Trigonal Ta2TiWC3 from first principles

This crystal was derived from Ta2NbWC3 (R3m; itself made from Ta4C3 by substitution) by replacing Nb by Ti.

The geometry is from r2SCAN (our DFT code, 500 eV cutoff) under symmetry constraints. Values from PBEsol (our DFT code) follow a separate relaxation.

Computing times, on virtual CPUs of a shared AMD EPYC server
Method | k-points | One run
r2SCAN (our DFT code) | 13×13×13 | 2.3 min on 1 CPU
PBEsol (our DFT code) | 13×13×13 | 74 s on 1 CPU
OFR2 (VASP) | 13×13×13 | not given
SCAN (VASP) | 13×13×13 | not given
HSE06 (our DFT code) | 11×11×11 | 60 s on 12 CPUs
HISS+SOC (our DFT code) | 11×11×11 | 5.4 min on 16 CPUs
PBEsol+DMFT (w2dynamics) | 12×12×12 | not given
One run is the wall time to compute the 7-atom cell from scratch, at fixed geometry with those k-points, plus any analysis of its bands, orbitals and charges, which differs between methods. DMFT's k-points and times are for primitive cells, which can have fewer atoms, and one run covers its bands and all the iterations of its loop.

The formation energy's elemental references include diamond-cubic C. The resistivity is only the part that phonons cause in a perfect, ordered crystal, by the Boltzmann equation with harmonic phonons and no thermal expansion. In tests, half of 74 compounds measured 1.1 to 2 times r2SCAN's value, or 1.2 to 2.1 times PBEsol's, in part from their defects. A quarter measured more, carbides often several times as much, and a few about a third less than was computed. Spin-orbit coupling is left out, and can matter with Ta or W: in tests with Ta, W, Re, Ir and Pt, leaving it out put the resistivity 4 to 36% low. With a mean free path under about 3 nm a real metal's resistivity begins to saturate. That is left out, and may be why PBEsol puts titanium's and vanadium's about 25% high. Vanadium's is 60% high in r2SCAN, which makes its coupling too strong. The mean over directions is the inverse of the mean conductivity, and is near a polycrystal's value.

Trigonal, R3m (No. 160, hexagonal axes), with a = 3.083 Å, c = 29.896 Å
C 3a (0, 0, 0.4972), 3a (0, 0, 0.0057), 3a (0, 0, 0.9146)
Ti 3a (0, 0, 0.2066)
Ta 3a (0, 0, 0.6253), 3a (0, 0, 0.7897)
W 3a (0, 0, 0.3759)

Property | Method and value
Formation energy (eV/atom) | r2SCAN gives −0.614, PBEsol gives −0.568
Volume per atom (Å³) | r2SCAN gives 11.72, PBEsol gives 11.53
Resistivity from phonons at 300 K (mean over directions), in μΩ cm | r2SCAN gives 88.6, PBEsol gives 73.8
Bulk modulus (GPa) | PBEsol gives 292

It has no band gap in r2SCAN, and the states at the Fermi level are mainly Ta d and W d. It has none in HSE06 or HISS+SOC either. Dynamical mean-field theory (PBEsol+DMFT in w2dynamics; U = 3.7 eV and J = 0.57 eV on Ti d) describes the paramagnet at 600 K. Such results depend on U and J. The paramagnet is a Fermi liquid. It has a mass enhancement of 1.0 and no large unscreened d moment.

At 0 K, r2SCAN finds no imaginary vibration in a supercell of 875 atoms, though the machine-learned potential PET-OMat-S finds almost no stiffness against one strain.